Computed properties of HfZr3Pd4Cu4In4 (P-43m)

HfZr3Pd4Cu4In4 was derived from ZrRhCuIn (F-43m) by replacing Rh by Pd, then replacing 25% of the Zr by Hf in an ordered pattern.

How was it computed?
VASP relaxed the cell in r2SCAN, with PBE PAW potentials (Cu, Zr_sv, Pd, In_d, Hf_pv), a 500 eV cutoff, Gaussian smearing of 0.1 eV. A copy was also relaxed with PBEsol (VASP) and the machine-learned potential PET-MAD-S 1.6.

Computing times, on virtual CPUs of a shared Intel Xeon server
Method | k-points | One run
r2SCAN (VASP) | 5×5×5 | not given
r2SCAN (GPAW) | 5×5×5 | 19 min on 8 CPUs
PBEsol (VASP) | 5×5×5 | not given
PET-MAD-S 1.6 | n/a | under 1 s on 1 CPU
One run is the wall time to compute the 16-atom cell from scratch, at fixed geometry with those k-points, plus any analysis of its bands, orbitals and charges, which differs between methods.

The density of states is a broadened average over interpolated bands, and can be 20% or more from the value at the Fermi level itself.

Where are the atoms?
The crystal is cubic (P-43m). Its primitive cell in POSCAR format:
HfZr3Pd4Cu4In4
1.0
0 0 -6.4868
0 -6.4868 0
-6.4868 0 0
Cu Hf Zr Pd In
4 1 3 4 4
Direct
0.7533 0.7533 0.7533
0.7533 0.2467 0.2467
0.2467 0.7533 0.2467
0.2467 0.2467 0.7533
0 0 0
0 0.5 0.5
0.5 0 0.5
0.5 0.5 0
0.2474 0.2474 0.2474
0.2474 0.7526 0.7526
0.7526 0.2474 0.7526
0.7526 0.7526 0.2474
0.5 0.5 0.5
0.5 0 0
0 0.5 0
0 0 0.5

What does the calculation predict?
Property | Method and value
Formation energy (eV/atom) | r2SCAN gives −0.521, PBEsol gives −0.502, PET-MAD-S 1.6 gives −0.521
Volume per atom (Å³) | r2SCAN gives 17.06, PBEsol gives 16.70, PET-MAD-S 1.6 gives 17.04
Bulk modulus (GPa) | PET-MAD-S 1.6 gives 129
Density of states within 0.4 eV of E_F (states/eV per atom) | r2SCAN gives 0.40, PBEsol gives 0.42

It has no band gap in r2SCAN.

What is known of its stability?
At 0 K, PET-MAD-S 1.6 finds no imaginary vibration at the zone centre.